Crystal record: ScIn3O4Cl2Br2 (Fmm2)

This crystal was derived from Sc2O2ClBr (Pmm2) by replacing 75% of the Sc by In in an ordered pattern.

Our DFT code relaxed the cell in r2SCAN+D3(BJ), with our DFT code's soft PAW datasets, plane waves to 500 eV, Gaussian smearing of 0.02 eV. A copy was also relaxed with the hybrid HSE06+D3(BJ) (our DFT code) and rVV10 (our DFT code).

Computing times, on virtual CPUs of a shared AMD EPYC server
Method | k-points | One run
r2SCAN+D3(BJ) (our DFT code) | 5×5×5 | 1.8 min on 1 CPU
rVV10 (our DFT code) | 5×5×5 | 70 s on 1 CPU
r2SCAN+rVV10 (VASP) | 5×5×5 | not given
SCAN+rVV10 (VASP) | 5×5×5 | not given
HSE06+D3(BJ) (our DFT code) | 3×3×3 | 2 min on 1 CPU
One run is the wall time to compute the 12-atom cell from scratch, at fixed geometry with those k-points, plus any analysis of its bands, orbitals and charges, which differs between methods. Semilocal runs correct the energies, forces and stresses of HSE06+D3(BJ) (our DFT code) for a coarse k-mesh, and a single run's time leaves them out.

The formation energy's elemental references include the Br2 molecule. HSE06+D3(BJ) (our DFT code): In tests on layered crystals, this functional made a layer's own lattice about 1% too small, and put the layers about 3% too close. The HSE06+D3(BJ) k-mesh is coarse, which can put its gap about 0.05 eV off.

{"space_group": "Fmm2 (No. 42)", "abc_angstrom": [7.146, 8.057, 16.825], "angles": [90, 90, 90], "sites": [["O", "8d", 0.2449, 0, 0.4631], ["O", "8c", 0, 0.2481, 0.4225], ["Cl", "8c", 0, 0.2477, 0.1091], ["In", "8b", 0.25, 0.25, 0.0029], ["In", "4a", 0, 0, 0.8816], ["Sc", "4a", 0, 0, 0.3902], ["Br", "8d", 0.2445, 0, 0.269]]}

Method | Band gap (eV) | Formation energy (eV/atom) | Volume per atom (Å³) | Bulk modulus (GPa)
r2SCAN+D3(BJ) | 3.06 | −2.029 | 20.18 | n/a
HSE06+D3(BJ) | 3.88 | −1.904 | 19.62 | 41
rVV10 | 2.02 | −1.866 | 20.64 | 38

In r2SCAN+D3(BJ) the gap is indirect; the valence edge is mainly Br p. The machine-learned potential MACE-MPA-0+D3(BJ) disagrees on the bulk modulus, giving 19 GPa.

At 0 K, r2SCAN+D3(BJ) finds no imaginary vibration at the zone centre. Its r2SCAN+D3(BJ) energy of mixing from Sc2O2ClBr and In2O2ClBr in the Pmm2 structure is +20 meV/atom.